Relaxed structures: Ta3W13

Hydrostatic pressure was applied to Ta3W13. The atoms and the lattice relaxed at each pressure.

Ta3W13 (Amm2), relaxed in PBEsol (VASP):
{"group": "Amm2", "cell": {"a": 6.347, "b": 8.981, "c": 8.99}, "sites": [["Ta", "2a", 0, 0, 0.9997], ["Ta", "4c", 0.2511, 0, 0.746], ["W", "2a", 0, 0, 0.495], ["W", "2b", 0.5, 0, 0.4948], ["W", "2b", 0.5, 0, 0.9991], ["W", "4c", 0.2511, 0, 0.2485], ["W", "4d", 0, 0.2481, 0.2472], ["W", "4e", 0.5, 0.2479, 0.247], ["W", "8f", 0.251, 0.2491, 0.4973]]}

Ta3W13 (Amm2), at 2.5 GPa, relaxed in r2SCAN (VASP):
{"group": "Amm2", "cell": {"a": 6.366, "b": 9.008, "c": 9.016}, "sites": [["Ta", "2a", 0, 0, 0], ["Ta", "4c", 0.2513, 0, 0.7459], ["W", "2a", 0, 0, 0.4947], ["W", "2b", 0.5, 0, 0.4945], ["W", "2b", 0.5, 0, 0.9993], ["W", "4c", 0.2512, 0, 0.2486], ["W", "4d", 0, 0.2478, 0.2471], ["W", "4e", 0.5, 0.2477, 0.247], ["W", "8f", 0.2511, 0.249, 0.4973]]}

Ta3W13 (Amm2), at 2.5 GPa, relaxed in PBEsol (VASP):
{"group": "Amm2", "cell": {"a": 6.33, "b": 8.956, "c": 8.966}, "sites": [["Ta", "2a", 0, 0, 0.9997], ["Ta", "4c", 0.2511, 0, 0.746], ["W", "2a", 0, 0, 0.495], ["W", "2b", 0.5, 0, 0.4948], ["W", "2b", 0.5, 0, 0.999], ["W", "4c", 0.251, 0, 0.2484], ["W", "4d", 0, 0.2481, 0.2472], ["W", "4e", 0.5, 0.248, 0.247], ["W", "8f", 0.251, 0.2492, 0.4973]]}

Ta3W13 (Amm2), at 5 GPa, relaxed in r2SCAN (VASP):
{"group": "Amm2", "cell": {"a": 6.348, "b": 8.984, "c": 8.991}, "sites": [["Ta", "2a", 0, 0, 0.9999], ["Ta", "4c", 0.2513, 0, 0.746], ["W", "2a", 0, 0, 0.4948], ["W", "2b", 0.5, 0, 0.4946], ["W", "2b", 0.5, 0, 0.9993], ["W", "4c", 0.2511, 0, 0.2485], ["W", "4d", 0, 0.2479, 0.2471], ["W", "4e", 0.5, 0.2477, 0.247], ["W", "8f", 0.2511, 0.249, 0.4973]]}

Ta3W13 (Amm2), at 5 GPa, relaxed in PBEsol (VASP):
{"group": "Amm2", "cell": {"a": 6.313, "b": 8.933, "c": 8.942}, "sites": [["Ta", "2a", 0, 0, 0.9996], ["Ta", "4c", 0.2511, 0, 0.7461], ["W", "2a", 0, 0, 0.4951], ["W", "2b", 0.5, 0, 0.4949], ["W", "2b", 0.5, 0, 0.999], ["W", "4c", 0.251, 0, 0.2484], ["W", "4d", 0, 0.2482, 0.2472], ["W", "4e", 0.5, 0.248, 0.247], ["W", "8f", 0.2509, 0.2492, 0.4973]]}

Ta3W13 (Amm2), at 7.5 GPa, relaxed in r2SCAN (VASP):
{"group": "Amm2", "cell": {"a": 6.332, "b": 8.96, "c": 8.968}, "sites": [["Ta", "2a", 0, 0, 0.9998], ["Ta", "4c", 0.2512, 0, 0.746], ["W", "2a", 0, 0, 0.4948], ["W", "2b", 0.5, 0, 0.4946], ["W", "2b", 0.5, 0, 0.9992], ["W", "4c", 0.2511, 0, 0.2485], ["W", "4d", 0, 0.248, 0.2471], ["W", "4e", 0.5, 0.2478, 0.247], ["W", "8f", 0.2511, 0.249, 0.4973]]}

Ta3W13 (Amm2), at 7.5 GPa, relaxed in PBEsol (VASP):
{"group": "Amm2", "cell": {"a": 6.297, "b": 8.91, "c": 8.918}, "sites": [["Ta", "2a", 0, 0, 0.9995], ["Ta", "4c", 0.2511, 0, 0.7461], ["W", "2a", 0, 0, 0.4952], ["W", "2b", 0.5, 0, 0.4949], ["W", "2b", 0.5, 0, 0.9989], ["W", "4c", 0.251, 0, 0.2484], ["W", "4d", 0, 0.2483, 0.2472], ["W", "4e", 0.5, 0.2481, 0.247], ["W", "8f", 0.2509, 0.2492, 0.4973]]}

Ta3W13 (Amm2), at 10 GPa, relaxed in r2SCAN (VASP):
{"group": "Amm2", "cell": {"a": 6.316, "b": 8.938, "c": 8.946}, "sites": [["Ta", "2a", 0, 0, 0.9998], ["Ta", "4c", 0.2512, 0, 0.746], ["W", "2a", 0, 0, 0.4949], ["W", "2b", 0.5, 0, 0.4947], ["W", "2b", 0.5, 0, 0.9992], ["W", "4c", 0.2511, 0, 0.2485], ["W", "4d", 0, 0.248, 0.2471], ["W", "4e", 0.5, 0.2478, 0.247], ["W", "8f", 0.251, 0.2491, 0.4973]]}

Ta3W13 (Amm2), at 10 GPa, relaxed in PBEsol (VASP):
{"group": "Amm2", "cell": {"a": 6.282, "b": 8.888, "c": 8.896}, "sites": [["Ta", "2a", 0, 0, 0.9995], ["Ta", "4c", 0.251, 0, 0.7461], ["W", "2a", 0, 0, 0.4952], ["W", "2b", 0.5, 0, 0.495], ["W", "2b", 0.5, 0, 0.9989], ["W", "4c", 0.251, 0, 0.2483], ["W", "4d", 0, 0.2483, 0.2472], ["W", "4e", 0.5, 0.2481, 0.2471], ["W", "8f", 0.2509, 0.2492, 0.4973]]}
